TaZr3Ti2N6 (P-3m1)

This crystal was built from HfZr3Ti2N6 (P-3m1; itself made from ZrN by substitution) by replacing Hf by Ta.

How was it computed?
We optimised the atoms and lattice with plane-wave r2SCAN in our DFT code, keeping the symmetry. For comparison we relaxed it with the hybrid HSE06 (our DFT code), PBEsol (our DFT code) and the machine-learned potential PET-OMat-S.

Computing times, on virtual CPUs of a shared AMD EPYC server
Method | k-points | One run
r2SCAN (our DFT code) | 11×11×2 | 35 s on 1 CPU
r2SCAN (VASP) | 11×11×2 | not given
PBEsol (our DFT code) | 11×11×2 | 23 s on 1 CPU
r2SCAN+SOC (our DFT code) | 11×11×2 | 92 s on 1 CPU
HSE06 (our DFT code) | 10×10×2 | 39 s on 4 CPUs
HSE12 (our DFT code) | 10×10×2 | 44 s on 4 CPUs
PET-OMat-S | n/a | 1.1 s on 1 CPU
PBEsol+DMFT (w2dynamics) | 14×14×2 | not given
One run is the wall time to compute the 12-atom cell from scratch, at fixed geometry with those k-points, plus any analysis of its bands, orbitals and charges, which differs between methods. DMFT's k-points and times are for primitive cells, which can have fewer atoms, and one run covers its bands and all the iterations of its loop.

HSE06 tends to make a metal's bands too wide and its moments too large, so a GGA is often nearer to measurement. The density of states is a broadened average over interpolated bands, and can be 20% or more from the value at the Fermi level itself.

Where are the atoms?
The crystal is trigonal (P-3m1). Its primitive cell in extended XYZ format, in Å:
12
Lattice="3.1453 0 0 -1.5726 2.7239 0 0 0 15.3435" pbc="T T T"
N 0 0 3.952
N 1.573 0.908 1.235
N 0 1.816 14.109
N 0 0 11.392
N 1.573 0.908 9.016
N 0 1.816 6.327
Ti 0 1.816 10.208
Ti 1.573 0.908 5.136
Zr 0 1.816 2.614
Zr 1.573 0.908 12.73
Zr 0 0 7.672
Ta 0 0 0

What is known of its stability?
At 0 K, PBEsol finds an imaginary vibration in a supercell of 600 atoms, which may only come from too few k-points.

What does the calculation predict?
Property | r2SCAN | HSE06 | PBEsol | PET-OMat-S
Formation energy (eV/atom) | −1.757 | −1.657 | −1.761 | −1.632
Volume per atom (Å³) | 10.95 | 10.78 | 10.73 | 11.07
Bulk modulus (GPa) | n/a | n/a | 287 | 260
Density of states within 0.4 eV of E_F (states/eV per atom) | 0.38 | 0.33 | 0.38 | n/a
Shear modulus (GPa) | n/a | n/a | 168 | 128
Debye temperature from elasticity (K) | n/a | n/a | 679 | 598
Highest phonon at Γ (cm⁻¹) | n/a | n/a | 559 | 538

It has no band gap in r2SCAN, and the states at the Fermi level are mainly Ti d and Zr d. It has none in HSE06 or HSE12 either. Dynamical mean-field theory (PBEsol+DMFT in w2dynamics; U = 4.6 eV and J = 0.57 eV on Ti d; a static U of 6 eV on N p) describes the paramagnet at 600 K. Such results depend on U and J, and some true Mott insulators stay metals. The paramagnet is a Fermi liquid. It has a mass enhancement of 1.1 and no large unscreened d moment.